Relaxed structures: Ga4SiO8

Biaxial strain was applied to Ga4SiO8 in the (001) plane. Positive strain is tensile. Indices refer to the conventional cell of the ordered crystal (C2/m). The atoms and the rest of the lattice relaxed, so that the only stress is the imposed one.

Ga4SiO8 (C2/m), +1.5% biaxial strain in the (001) plane, relaxed in r2SCAN:
{"group": "C2/m", "cell": {"a": 12.477, "b": 2.986, "c": 9.279, "beta": 126.72}, "sites": [["Ga", "4i", 0.0389, 0.5, 0.7205], ["Ga", "4i", 0.2434, 0, 0.6446], ["O", "4i", 0.0513, 0.5, 0.9281], ["O", "4i", 0.1143, 0, 0.7023], ["O", "4i", 0.1462, 0.5, 0.4638], ["O", "4i", 0.1541, 0, 0.2051], ["Si", "2a", 0, 0, 0]]}

Ga4SiO8 (C2/m), +1.5% biaxial strain in the (001) plane, relaxed in PBEsol:
{"group": "C2/m", "cell": {"a": 12.499, "b": 2.994, "c": 9.282, "beta": 126.57}, "sites": [["Ga", "4i", 0.0382, 0.5, 0.7195], ["Ga", "4i", 0.2437, 0, 0.6448], ["O", "4i", 0.0512, 0.5, 0.9281], ["O", "4i", 0.114, 0, 0.702], ["O", "4i", 0.1469, 0.5, 0.4641], ["O", "4i", 0.1545, 0, 0.205], ["Si", "2a", 0, 0, 0]]}

Ga4SiO8 (C2/m), +3% biaxial strain in the (001) plane, relaxed in r2SCAN:
{"group": "C2/m", "cell": {"a": 12.661, "b": 3.031, "c": 9.258, "beta": 127.27}, "sites": [["Ga", "4i", 0.0389, 0.5, 0.7192], ["Ga", "4i", 0.2429, 0, 0.6457], ["O", "4i", 0.0481, 0.5, 0.9253], ["O", "4i", 0.1134, 0, 0.7025], ["O", "4i", 0.1466, 0.5, 0.4647], ["O", "4i", 0.1552, 0, 0.2041], ["Si", "2a", 0, 0, 0]]}

Ga4SiO8 (C2/m), +3% biaxial strain in the (001) plane, relaxed in PBEsol:
{"group": "C2/m", "cell": {"a": 12.684, "b": 3.038, "c": 9.255, "beta": 127.09}, "sites": [["Ga", "4i", 0.038, 0.5, 0.7178], ["Ga", "4i", 0.2435, 0, 0.646], ["O", "4i", 0.0477, 0.5, 0.9249], ["O", "4i", 0.1129, 0, 0.7017], ["O", "4i", 0.1474, 0.5, 0.465], ["O", "4i", 0.1558, 0, 0.2037], ["Si", "2a", 0, 0, 0]]}

Ga4SiO8 (C2/m), +4.5% biaxial strain in the (001) plane, relaxed in r2SCAN:
{"group": "C2/m", "cell": {"a": 12.846, "b": 3.075, "c": 9.246, "beta": 127.85}, "sites": [["Ga", "4i", 0.0389, 0.5, 0.7186], ["Ga", "4i", 0.242, 0, 0.6468], ["O", "4i", 0.0454, 0.5, 0.923], ["O", "4i", 0.1127, 0, 0.7035], ["O", "4i", 0.1465, 0.5, 0.4661], ["O", "4i", 0.156, 0, 0.2033], ["Si", "2a", 0, 0, 0]]}

Ga4SiO8 (C2/m), +4.5% biaxial strain in the (001) plane, relaxed in PBEsol:
{"group": "C2/m", "cell": {"a": 12.869, "b": 3.083, "c": 9.242, "beta": 127.7}, "sites": [["Ga", "4i", 0.0383, 0.5, 0.7174], ["Ga", "4i", 0.2427, 0, 0.6469], ["O", "4i", 0.0452, 0.5, 0.923], ["O", "4i", 0.1124, 0, 0.7029], ["O", "4i", 0.1474, 0.5, 0.466], ["O", "4i", 0.1565, 0, 0.2031], ["Si", "2a", 0, 0, 0]]}

Ga4SiO8 (C2/m), +4.5% biaxial strain in the (001) plane, other dimensions held, relaxed in r2SCAN:
{"group": "C2/m", "cell": {"a": 12.846, "b": 3.075, "c": 9.459, "beta": 127.41}, "sites": [["Ga", "4i", 0.0366, 0.5, 0.7187], ["Ga", "4i", 0.2412, 0, 0.647], ["O", "4i", 0.0449, 0.5, 0.9224], ["O", "4i", 0.1106, 0, 0.703], ["O", "4i", 0.1475, 0.5, 0.4682], ["O", "4i", 0.1558, 0, 0.2027], ["Si", "2a", 0, 0, 0]]}

Ga4SiO8 (C2/m), +4.5% biaxial strain in the (001) plane, other dimensions held, relaxed in PBEsol:
{"group": "C2/m", "cell": {"a": 12.869, "b": 3.083, "c": 9.465, "beta": 127.26}, "sites": [["Ga", "4i", 0.0359, 0.5, 0.7176], ["Ga", "4i", 0.2422, 0, 0.647], ["O", "4i", 0.0445, 0.5, 0.9222], ["O", "4i", 0.1101, 0, 0.7019], ["O", "4i", 0.1484, 0.5, 0.4679], ["O", "4i", 0.1563, 0, 0.2026], ["Si", "2a", 0, 0, 0]]}
